Relaxed structures: In3GaAl4N8

One point defect at a time was put into In3GaAl4N8: N vacancy (next to 2 Al, 1 Ga and 1 In); Ga-on-In antisite (site 2 of 2). The perfect cell has 32 atoms. Its lattice was held, and the atoms relaxed.

In3GaAl4N8 (P-4), relaxed in r2SCAN:
{"group": "P-4", "cell": {"a": 4.636, "c": 9.123}, "sites": [["Al", "1b", 0, 0, 0.5], ["Al", "1c", 0.5, 0.5, 0], ["Al", "2g", 0, 0.5, 0.2436], ["Ga", "1a", 0, 0, 0], ["In", "1d", 0.5, 0.5, 0.5], ["In", "2g", 0, 0.5, 0.7567], ["N", "4h", 0.2026, 0.7487, 0.3718], ["N", "4h", 0.2344, 0.2815, 0.1144]]}

In3GaAl4N8 (P-4), relaxed in PBEsol:
{"group": "P-4", "cell": {"a": 4.629, "c": 9.14}, "sites": [["Al", "1b", 0, 0, 0.5], ["Al", "1c", 0.5, 0.5, 0], ["Al", "2g", 0, 0.5, 0.2437], ["Ga", "1a", 0, 0, 0], ["In", "1d", 0.5, 0.5, 0.5], ["In", "2g", 0, 0.5, 0.7566], ["N", "4h", 0.2037, 0.7487, 0.3718], ["N", "4h", 0.2344, 0.2804, 0.1144]]}

A neutral N vacancy (next to 2 Al, 1 Ga and 1 In) in In3GaAl4N8 (P-4), 32-atom cell, relaxed in r2SCAN:
31
Lattice="4.6358 4.6358 0 -4.6358 4.6358 0 0 -4.6358 9.1226" pbc="T T T"
Ga -4.625 4.624 0.028
Al -2.307 6.935 0.009
N 1.096 1.292 1.049
N -1.082 3.304 1.067
N 3.538 3.343 1.065
In 2.132 4.856 2.048
Al 0.011 2.298 2.235
In -2.302 4.631 2.221
Al -0.103 7.084 2.363
N 0.948 3.51 3.339
N -0.942 1.142 3.377
N -3.673 3.501 3.436
N -0.944 5.811 3.407
In 2.283 2.361 4.547
Al -0.013 0.02 4.577
In -2.298 2.288 4.559
Al 0.011 4.624 4.551
N -1.161 -0.951 5.744
N -3.456 0.898 5.727
N 1.174 0.949 5.731
N -1.15 3.685 5.721
In 0.019 -2.349 6.866
Al -2.314 -0.024 6.913
Al 2.323 -0.018 6.881
In -0.005 2.299 6.912
N 1.328 -1.134 8.045
N -1.301 1.063 8.092
N 3.344 1.058 8.073
N 1.311 3.504 8.119
Al -2.215 -2.302 9.094
Ga 0.015 -0.063 9.121

A neutral N vacancy (next to 2 Al, 1 Ga and 1 In) in In3GaAl4N8 (P-4), 32-atom cell, relaxed in PBEsol:
31
Lattice="4.6295 4.6295 0 -4.6295 4.6295 0 0 -4.6295 9.1404" pbc="T T T"
Ga -4.62 4.62 0.025
Ga 0.011 4.573 0.005
Al -2.305 6.928 0.01
N 1.093 1.287 1.05
N -1.082 3.307 1.072
N 3.535 3.342 1.063
In 2.142 4.832 2.058
Al 0.01 2.295 2.24
In -2.302 4.626 2.228
Al -0.09 7.058 2.348
N 0.953 3.504 3.348
N -0.952 1.138 3.38
N -3.664 3.49 3.438
N -0.945 5.799 3.411
Al -0.014 0.017 4.582
In -2.296 2.286 4.57
In 2.286 2.356 4.553
Al 0.011 4.618 4.561
N -3.452 0.906 5.742
N 1.172 0.952 5.737
N -1.15 3.676 5.734
N -1.159 -0.954 5.754
In 0.017 -2.341 6.885
Al -2.31 -0.023 6.927
Al 2.318 -0.015 6.895
In -0.002 2.297 6.921
N 1.318 -1.121 8.07
N -1.289 1.063 8.111
N 3.341 1.059 8.09
N 1.303 3.502 8.133
Al -2.222 -2.302 9.119

A neutral Ga-on-In antisite (site 2 of 2) in In3GaAl4N8 (P-4), 32-atom cell, relaxed in r2SCAN:
{"group": "I-4", "cell": {"a": 6.556, "c": 18.245}, "sites": [["Al", "4e", 0, 0, 0.2511], ["Al", "4f", 0, 0.5, 0.002], ["Al", "8g", 0.2469, 0.7476, 0.6234], ["Ga", "2a", 0, 0, 0], ["Ga", "2b", 0, 0, 0.5], ["Ga", "2d", 0, 0.5, 0.75], ["In", "2c", 0, 0.5, 0.25], ["In", "8g", 0.2465, 0.7465, 0.8767], ["N", "8g", 0.0232, 0.7451, 0.0594], ["N", "8g", 0.0237, 0.2273, 0.3143], ["N", "8g", 0.0238, 0.7404, 0.5567], ["N", "8g", 0.024, 0.2433, 0.8088]]}

A neutral Ga-on-In antisite (site 2 of 2) in In3GaAl4N8 (P-4), 32-atom cell, relaxed in PBEsol:
{"group": "I-4", "cell": {"a": 6.547, "c": 18.281}, "sites": [["Al", "4e", 0, 0, 0.2509], ["Al", "4f", 0, 0.5, 0.002], ["Al", "8g", 0.247, 0.7474, 0.6234], ["Ga", "2a", 0, 0, 0], ["Ga", "2b", 0, 0, 0.5], ["Ga", "2d", 0, 0.5, 0.75], ["In", "2c", 0, 0.5, 0.25], ["In", "8g", 0.2465, 0.7466, 0.8767], ["N", "8g", 0.0226, 0.7456, 0.0594], ["N", "8g", 0.0232, 0.2278, 0.3143], ["N", "8g", 0.0233, 0.7409, 0.5567], ["N", "8g", 0.0234, 0.2438, 0.8088]]}
